Relaxed structures: Pb2O3

The outermost plane of Pb on both faces of a (001) film of Pb2O3 was replaced by Si, Ge or Sn. The film has 30 atoms in its cell. They relaxed, at the in-plane lattice that an earlier step gave it.

A (001) film of Pb2O3, about 9 Å thick, relaxed in PBEsol:
30
Lattice="6.0403 0 0 0 8.4595 0 0 0 21.0406" pbc="T T F"
O 1.705 0.322 6.767
O 1.705 3.908 6.767
Pb 2.695 6.345 6.969
O 0.449 6.345 7.332
Pb 3.02 2.115 7.375
Pb 0.002 4.262 7.863
Pb 0.002 8.428 7.863
O 5.671 2.115 8.307
O 4.05 4.706 8.503
O 4.05 7.983 8.503
O 2.793 2.115 9.735
O 1.112 4.566 9.717
O 1.112 8.124 9.717
Pb 3.02 0 10.52
Pb 0.328 2.115 10.543
Pb 3.02 4.23 10.52
Pb 5.712 6.345 10.498
O 4.928 0.336 11.323
O 4.928 3.894 11.323
O 3.247 6.345 11.305
O 1.99 0.477 12.538
O 1.99 3.753 12.538
O 0.37 6.345 12.734
Pb 6.039 0.032 13.178
Pb 6.039 4.198 13.178
O 5.591 2.115 13.709
Pb 3.02 6.345 13.666
Pb 3.345 2.115 14.072
O 4.335 4.551 14.273
O 4.335 8.138 14.273

A (001) film of Pb2O3, about 9 Å thick, with Si for the outermost Pb, relaxed in PBEsol:
30
Lattice="6.0403 0 0 0 8.4595 0 0 0 20.5062" pbc="T T F"
O 2.438 4.877 6.173
Si 1.895 6.345 6.234
O 2.438 7.812 6.173
O 0.253 6.345 6.49
O 5.928 2.115 6.745
Pb 0.21 0.06 7.243
Pb 0.21 4.169 7.243
Pb 3.372 2.115 7.473
O 4.473 0.472 8.651
O 4.473 3.758 8.651
O 1.287 4.729 9.024
O 1.287 7.96 9.024
O 2.524 2.115 9.792
Pb 5.852 2.115 10.139
Pb 3.02 0 10.253
Pb 3.02 4.23 10.253
Pb 0.189 6.345 10.368
O 3.516 6.345 10.715
O 4.753 0.499 11.482
O 4.753 3.73 11.482
O 1.567 4.702 11.855
O 1.567 7.988 11.855
Pb 2.668 6.345 13.033
Pb 5.83 4.29 13.263
Pb 5.83 8.399 13.263
O 0.112 6.345 13.761
O 5.787 2.115 14.016
O 3.602 0.648 14.333
Si 4.145 2.115 14.272
O 3.602 3.582 14.333

A (001) film of Pb2O3, about 9 Å thick, with Ge for the outermost Pb, relaxed in PBEsol:
30
Lattice="6.0403 0 0 0 8.4595 0 0 0 20.5062" pbc="T T F"
O 2.5 4.732 6.148
O 2.5 7.958 6.148
Ge 2.026 6.345 6.208
O 0.238 6.345 6.499
O 5.919 2.115 6.76
Pb 0.198 0.054 7.242
Pb 0.198 4.176 7.242
Pb 3.375 2.115 7.477
O 4.485 0.469 8.661
O 4.485 3.76 8.661
O 1.312 4.743 9.003
O 1.312 7.946 9.003
O 2.529 2.115 9.79
Pb 5.84 2.115 10.152
Pb 3.02 0 10.253
Pb 3.02 4.23 10.253
Pb 0.2 6.345 10.354
O 3.511 6.345 10.717
O 4.729 0.513 11.503
O 4.729 3.716 11.503
O 1.556 4.699 11.845
O 1.556 7.99 11.845
Pb 2.665 6.345 13.029
Pb 5.843 4.284 13.265
Pb 5.843 8.406 13.265
O 0.122 6.345 13.746
O 5.803 2.115 14.007
Ge 4.014 2.115 14.298
O 3.54 0.502 14.358
O 3.54 3.728 14.358

A (001) film of Pb2O3, about 9 Å thick, with Sn for the outermost Pb, relaxed in PBEsol:
30
Lattice="6.0403 0 0 0 8.4595 0 0 0 20.5062" pbc="T T F"
O 1.744 0.271 6.522
O 1.744 3.959 6.522
Sn 2.712 6.345 6.767
Pb 3.033 2.115 7.092
O 0.639 6.345 7.205
Pb 0.016 4.264 7.599
Pb 0.016 8.425 7.599
O 5.675 2.115 8.022
O 4.051 4.77 8.208
O 4.051 7.92 8.208
O 2.813 2.115 9.465
O 1.098 4.51 9.48
O 1.098 8.179 9.48
Pb 5.701 6.345 10.232
Pb 3.02 0 10.253
Pb 0.339 2.115 10.274
Pb 3.02 4.23 10.253
O 4.942 0.28 11.027
O 4.942 3.95 11.027
O 3.228 6.345 11.041
O 1.989 0.54 12.298
O 1.989 3.69 12.298
O 0.365 6.345 12.484
Pb 6.024 0.034 12.907
Pb 6.024 4.196 12.907
O 5.401 2.115 13.302
Pb 3.007 6.345 13.414
Sn 3.329 2.115 13.739
O 4.296 4.501 13.984
O 4.296 8.188 13.984
